Relaxed structures: CSe2

The crystal structure of CSe2 was changed from Cmce to trigonal prismatic (2H) or octahedral (1T). The composition was held, and the atoms and the lattice relaxed within each structure's symmetry.

CSe2 (Cmce), relaxed in LDA (Quantum ESPRESSO):
{"group": "Cmce", "cell": {"a": 6.084, "b": 5.501, "c": 8.687}, "sites": [["C", "4a", 0, 0, 0], ["Se", "8f", 0, 0.2245, 0.134]]}

CSe2 (Cmce), relaxed in BEEF-vdW (VASP):
{"group": "Cmce", "cell": {"a": 7.398, "b": 6.355, "c": 9.507}, "sites": [["C", "4a", 0, 0, 0], ["Se", "8f", 0, 0.2008, 0.1196]]}

CSe2 (P63/mmc), unstable to distortion according to a learned potential, relaxed in r2SCAN+rVV10 (VASP):
{"group": "P6_3/mmc", "cell": {"a": 3.007, "c": 12.661}, "sites": [["C", "2c", "1/3", "2/3", 0.25], ["Se", "4f", "1/3", "2/3", 0.6304]]}

CSe2 (P63/mmc), unstable to distortion according to a learned potential, relaxed in rev-vdW-DF2 (VASP):
{"group": "P6_3/mmc", "cell": {"a": 3.045, "c": 12.119}, "sites": [["C", "2c", "1/3", "2/3", 0.25], ["Se", "4f", "1/3", "2/3", 0.6249]]}

CSe2 (P63/mmc), unstable to distortion according to a learned potential, relaxed in BEEF-vdW (VASP):
{"group": "P6_3/mmc", "cell": {"a": 3.055, "c": 12.879}, "sites": [["C", "2c", "1/3", "2/3", 0.25], ["Se", "4f", "1/3", "2/3", 0.6312]]}

CSe2 (P63/mmc), unstable to distortion according to a learned potential, relaxed in LDA (SIESTA) (doubtful: it relaxed to a cell whose proportions differ from the given one's by over 8%):
{"group": "P6_3/mmc", "cell": {"a": 3.054, "c": 11.82}, "sites": [["C", "2c", "1/3", "2/3", 0.25], ["Se", "4f", "1/3", "2/3", 0.6219]]}

CSe2 (P-3m1), unstable to distortion according to a learned potential, relaxed in r2SCAN+rVV10 (VASP):
{"group": "P-3m1", "cell": {"a": 3.088, "c": 6.111}, "sites": [["C", "1a", 0, 0, 0], ["Se", "2d", "1/3", "2/3", 0.225]]}

CSe2 (P-3m1), unstable to distortion according to a learned potential, relaxed in rev-vdW-DF2 (VASP):
{"group": "P-3m1", "cell": {"a": 3.097, "c": 6.018}, "sites": [["C", "1a", 0, 0, 0], ["Se", "2d", "1/3", "2/3", 0.2313]]}

CSe2 (P-3m1), unstable to distortion according to a learned potential, relaxed in LDA (Quantum ESPRESSO):
{"group": "P-3m1", "cell": {"a": 3.037, "c": 5.874}, "sites": [["C", "1a", 0, 0, 0], ["Se", "2d", "1/3", "2/3", 0.2319]]}

CSe2 (P-3m1), unstable to distortion according to a learned potential, relaxed in BEEF-vdW (VASP):
{"group": "P-3m1", "cell": {"a": 3.124, "c": 6.305}, "sites": [["C", "1a", 0, 0, 0], ["Se", "2d", "1/3", "2/3", 0.2206]]}
